Trigonal InGaS2 from first principles

InGaS2 was derived from InGaSe2 (P-3m1; itself made from InSe by substitution) by replacing Se by S.

Method
PBE+D3(BJ): plane-wave DFT (VASP), gave the structure
HSE06@PBE: hybrid DFT (GPAW), at the PBE+D3(BJ) geometry
PET-OMat-S+D3(BJ): machine-learned potential, relaxed for itself

Computing times, on virtual CPUs of a shared server
Method | k-points | One run
PBE+D3(BJ) (VASP) | 7×7×2 | not given
HSE06@PBE (GPAW) | 4×4×1 | 62 s on 2 CPUs
PET-OMat-S+D3(BJ) | n/a | under 1 s on 1 CPU
One run is the wall time to compute the 8-atom cell from scratch, at fixed geometry with those k-points, plus any analysis of its bands, orbitals and charges, which differs between methods.

The formation energy's elemental references include the S8 molecule.

Structure
The crystal is trigonal (P-3m1). Its primitive cell in JSON:
{"lattice_angstrom": [[3.7236, 0.0, 0.0], [-1.8618, 3.2247, 0.0], [0.0, 0.0, 15.8709]], "species": ["Ga", "Ga", "S", "S", "S", "S", "In", "In"], "fractional": [[0.3333, 0.6667, 0.3389], [0.6667, 0.3333, 0.6611], [0.3333, 0.6667, 0.596], [0.6667, 0.3333, 0.0933], [0.6667, 0.3333, 0.404], [0.3333, 0.6667, 0.9067], [0.6667, 0.3333, 0.8265], [0.3333, 0.6667, 0.1735]]}

Stability
At 0 K, PBE+D3(BJ) finds no imaginary vibration at the zone centre.

Properties
Band gap (eV): PBE+D3(BJ) gives 1.01, HSE06@PBE gives 1.79
Formation energy (eV/atom): PBE+D3(BJ) gives −0.621, PET-OMat-S+D3(BJ) gives −0.630
Volume per atom (Å³): PBE+D3(BJ) gives 23.82, PET-OMat-S+D3(BJ) gives 23.88
Bulk modulus (GPa): PBE+D3(BJ) gives 31, PET-OMat-S+D3(BJ) gives 33

In PBE+D3(BJ) the gap is direct; the valence edge is mainly S p; the conduction edge is mainly Ga s and S s. mBJ in the program VASP has no result, as it failed a test of convergence.